Relaxed structures: ZrTiO4

In ZrTiO4, every Ti atom was replaced by Si or Hf. Each began in the structure of ZrTiO4, and the atoms and the lattice relaxed within its symmetry.

ZrSiO4 (R-3m), unstable to distortion according to a learned potential, relaxed in PBEsol (GPAW):
{"group": "R-3m", "cell": {"a": 3.526, "c": 15.627}, "sites": [["O", "6c", 0, 0, 0.1362], ["O", "6c", 0, 0, 0.384], ["Si", "3b", 0, 0, 0.5], ["Zr", "3a", 0, 0, 0]]}

ZrHfO4 (R-3m), held on the lattice of ZrTiO4, relaxed in PBEsol (GPAW):
{"group": "R-3m", "cell": {"a": 3.508, "c": 16.801}, "sites": [["Hf", "3b", 0, 0, 0.5], ["O", "6c", 0, 0, 0.126], ["O", "6c", 0, 0, 0.3743], ["Zr", "3a", 0, 0, 0]]}
